Computed properties of NaBaScWO6 (F-43m)

This crystal was modelled from NaBaYWO6 (F-43m) by replacing Y by Sc.

Structure relaxed by PBEsol in the program VASP. Relaxed separately: the hybrid HSE06 (VASP), the machine-learned potential MACE-MPA-0 and r2SCAN (GPAW).

Computing times, on virtual CPUs of a shared Intel Xeon server
Method | k-points | One run
PBEsol (VASP) | 6×6×6 | not given
r2SCAN (GPAW) | 6×6×6 | 3.3 min on 4 CPUs
DD-PBE0 (VASP) | 3×3×3 | not given
HSE06 (VASP) | 3×3×3 | not given
MACE-MPA-0 | n/a | under 1 s on 1 CPU
One run is the wall time to compute the 10-atom cell from scratch, at fixed geometry with those k-points, plus any analysis of its bands, orbitals and charges, which differs between methods. One run of DD-PBE0 (VASP) leaves out the run for its permittivity. Semilocal runs correct the energies, forces and stresses of HSE06 (VASP) for a coarse k-mesh, and a single run's time leaves them out.

Spin-orbit coupling is left out of the properties listed below, though the crystal holds W. A static permittivity above about 25 can be sensitive to the pseudopotential for Ba. Programs then differ by 10 to 40%, and two that agree can share an error. The HSE06 k-mesh is coarse, which can put its gap about 0.05 eV off.

The crystal is cubic, F-43m (No. 216), with a = 8.036 Å. Its sites are O 24g (0.010, 1/4, 3/4); Na 4a (0, 0, 0); Sc 4c (1/4, 1/4, 1/4); Ba 4b (0, 0, 1/2); W 4d (1/4, 1/4, 3/4). Sc has 6 O at 2.09 Å; W has 6 O at 1.93 Å.

At 0 K, PBEsol finds it unstable, with imaginary vibration at the zone centre (down to 37i cm⁻¹), though HSE06 finds no imaginary vibration at the zone centre.

Band gap (eV): PBEsol gives 2.26, HSE06 gives 3.75, r2SCAN gives 2.74
Formation energy (eV/atom): PBEsol gives −2.815, HSE06 gives −2.804
Volume per atom (Å³): PBEsol gives 12.98, HSE06 gives 13.03, MACE-MPA-0 gives 13.62, r2SCAN gives 13.08
Mean static permittivity: PBEsol gives 81.5
Bulk modulus (GPa): PBEsol gives 161, MACE-MPA-0 gives 140
Long-wavelength refractive index: PBEsol gives 2.27
Shear modulus (GPa): PBEsol gives 89, MACE-MPA-0 gives 76
Debye temperature from elasticity (K): PBEsol gives 532, MACE-MPA-0 gives 497
Highest TO phonon at Γ (cm⁻¹): PBEsol gives 871, HSE06 gives 899, MACE-MPA-0 gives 827

In PBEsol the gap is nearly direct; the valence edge is mainly O p; the conduction edge is mainly W d and Sc d.